Orthorhombic Au2GePSb from first principles

The starting structure is that of Au2PbP2 (Cmcm), with half of the P replaced by Sb and Pb replaced by Ge in one ordered arrangement.

The DFT code relaxed the cell in PBEsol, with the DFT code's soft PAW datasets, plane waves to 420 eV, Gaussian smearing of 0.1 eV. A copy was also relaxed with the machine-learned potential SevenNet-0.

Computing times, on virtual CPUs of a shared Intel Xeon (Granite Rapids) server
Method | k-points | One run
PBEsol | 3×10×10 | 3 min on 2 CPUs
r2SCAN | 3×10×10 | 6.2 min on 1 CPU
SevenNet-0 | n/a | under 1 s on 1 CPU
One run is the wall time to compute the 10-atom cell from scratch, at fixed geometry with those k-points, plus any analysis of its bands, orbitals and charges, which differs between methods.

A machine-learned potential finds that this structure, once disturbed, distorts and gains at least 102 meV per atom. The density of states is a broadened average over interpolated bands, and can be 20% or more from the value at the Fermi level itself. The formation energy's elemental references include orthorhombic P.

The crystal is orthorhombic (Amm2). Its primitive cell in fractional coordinates:
a, b, c = 10.383, 6.195, 6.195 Å; α, β, γ = 33.58°, 90°, 90°
P 0.2273 0.7824 0.7824
P 0.7727 0.7824 0.7824
Ge 0.5 0.5336 0.5336
Ge 0 0.5595 0.5595
Sb 0.6804 0.1507 0.1507
Sb 0.3196 0.1507 0.1507
Au 0.1532 0.9733 0.9733
Au 0.5 0.3268 0.3268
Au 0.8468 0.9733 0.9733
Au 0 0.7672 0.7672

At 0 K, SevenNet-0 finds it unstable, with imaginary vibration at the zone centre (down to 28i cm⁻¹). In PBEsol it is unstable against its elements.

Property | PBEsol | SevenNet-0
Formation energy (eV/atom) | 0.184 | 0.048
Volume per atom (Å³) | 22.04 | 23.99
Density of states at E_F (states/eV per atom) | 0.38 | n/a

It has no band gap in PBEsol.